Relaxed structures: GaVC2

In GaVC2, every V atom was replaced by Nb or Ta. Each began in the structure of GaVC2, and the atoms and the lattice relaxed within its symmetry.

GaTaC2 (R3m), held on the lattice of GaVC2, relaxed in PBE (GPAW):
{"group": "R3m", "cell": {"a": 3.315, "c": 15.676}, "sites": [["C", "3a", 0, 0, 0.4991], ["C", "3a", 0, 0, 0.9986], ["Ga", "3a", 0, 0, 0.1293], ["Ta", "3a", 0, 0, 0.623]]}
